Relaxed structures: InAsO4

In InAsO4, every As atom was replaced by P or Sb. Each began in the structure of InAsO4, and the atoms and the lattice relaxed within its symmetry.

InSbO4 (P3121), relaxed in PBEsol (VASP):
{"group": "P3_121", "cell": {"a": 5.228, "c": 12.612}, "sites": [["In", "3a", 0, 0.4315, "2/3"], ["O", "6c", 0.034, 0.6484, 0.2894], ["O", "6c", 0.0444, 0.676, 0.8012], ["Sb", "3b", 0, 0.4227, "1/6"]]}

InPO4 (P3121), held on the lattice of InAsO4, relaxed in PBEsol (VASP):
{"group": "P3_121", "cell": {"a": 5.072, "c": 12.168}, "sites": [["In", "3a", 0, 0.4586, "2/3"], ["O", "6c", 0.066, 0.656, 0.2688], ["O", "6c", 0.1339, 0.7248, 0.8049], ["P", "3b", 0, 0.4503, "1/6"]]}
